Relaxed structures: Au

The amount of Ca in Au was varied, by putting it in place of one Au atom in cells of 54, 27 and 16 atoms. In each cell the atoms and the lattice relaxed.

Au (Fm-3m), relaxed in MS0 (VASP):
{"group": "Fm-3m", "cell": {"a": 4.063}, "sites": [["Au", "4a", 0, 0, 0]]}

Ca substituting for Au in Au (Fm-3m), 1.85% Ca, relaxed in PBEsol (our DFT code):
{"group": "P4/mmm", "cell": {"a": 8.763, "c": 12.042}, "sites": [["Au", "1d", 0.5, 0.5, 0.5], ["Au", "2g", 0, 0, 0.3307], ["Au", "2h", 0.5, 0.5, 0.1663], ["Au", "4j", 0.333, 0.333, 0], ["Au", "4k", 0.1656, 0.1656, 0.5], ["Au", "4l", 0, 0.3341, 0], ["Au", "4o", 0.1658, 0.5, 0.5], ["Au", "8r", 0.1699, 0.1699, 0.1692], ["Au", "8r", 0.3348, 0.3348, 0.3357], ["Au", "8s", 0, 0.3336, 0.334], ["Au", "8t", 0.1672, 0.5, 0.1678], ["Ca", "1a", 0, 0, 0]]}

Ca substituting for Au in Au (Fm-3m), 1.85% Ca, relaxed in r2SCAN (our DFT code):
{"group": "P4/mmm", "cell": {"a": 8.862, "c": 12.155}, "sites": [["Au", "1d", 0.5, 0.5, 0.5], ["Au", "2g", 0, 0, 0.3297], ["Au", "2h", 0.5, 0.5, 0.1657], ["Au", "4j", 0.3329, 0.3329, 0], ["Au", "4k", 0.1653, 0.1653, 0.5], ["Au", "4l", 0, 0.3338, 0], ["Au", "4o", 0.1653, 0.5, 0.5], ["Au", "8r", 0.1704, 0.1704, 0.1692], ["Au", "8r", 0.3351, 0.3351, 0.3361], ["Au", "8s", 0, 0.3333, 0.3341], ["Au", "8t", 0.1671, 0.5, 0.1681], ["Ca", "1a", 0, 0, 0]]}

Ca substituting for Au in Au (Fm-3m), 3.7% Ca, relaxed in PBEsol (our DFT code):
{"group": "Fm-3m", "cell": {"a": 12.3}, "sites": [["Au", "24e", 0, 0, 0.3331], ["Au", "32f", 0.1668, 0.1668, 0.3332], ["Au", "48h", 0, 0.1674, 0.1674], ["Ca", "4a", 0, 0, 0]]}

Ca substituting for Au in Au (Fm-3m), 3.7% Ca, relaxed in r2SCAN (our DFT code):
{"group": "Fm-3m", "cell": {"a": 12.43}, "sites": [["Au", "24e", 0, 0, 0.3329], ["Au", "32f", 0.1667, 0.1667, 0.3333], ["Au", "48h", 0, 0.1675, 0.1675], ["Ca", "4a", 0, 0, 0]]}

Ca substituting for Au in Au (Fm-3m), 6.25% Ca, relaxed in PBEsol (our DFT code):
{"group": "Im-3m", "cell": {"a": 8.226}, "sites": [["Au", "6b", 0, 0, 0.5], ["Au", "24h", 0, 0.2518, 0.2518], ["Ca", "2a", 0, 0, 0]]}

Ca substituting for Au in Au (Fm-3m), 6.25% Ca, relaxed in LDA (Quantum ESPRESSO):
{"group": "Im-3m", "cell": {"a": 8.144}, "sites": [["Au", "6b", 0, 0, 0.5], ["Au", "24h", 0, 0.2515, 0.2515], ["Ca", "2a", 0, 0, 0]]}

Ca substituting for Au in Au (Fm-3m), 6.25% Ca, relaxed in r2SCAN (our DFT code):
{"group": "Im-3m", "cell": {"a": 8.315}, "sites": [["Au", "6b", 0, 0, 0.5], ["Au", "24h", 0, 0.2517, 0.2517], ["Ca", "2a", 0, 0, 0]]}

Ca substituting for Au in Au (Fm-3m), 6.25% Ca, relaxed in MS0 (VASP):
{"group": "Im-3m", "cell": {"a": 8.205}, "sites": [["Au", "6b", 0, 0, 0.5], ["Au", "24h", 0, 0.2527, 0.2527], ["Ca", "2a", 0, 0, 0]]}

Ca substituting for Au in Au (Fm-3m), 6.25% Ca, relaxed in HSE06 (our DFT code):
{"group": "Im-3m", "cell": {"a": 8.325}, "sites": [["Au", "6b", 0, 0, 0.5], ["Au", "24h", 0, 0.2522, 0.2522], ["Ca", "2a", 0, 0, 0]]}
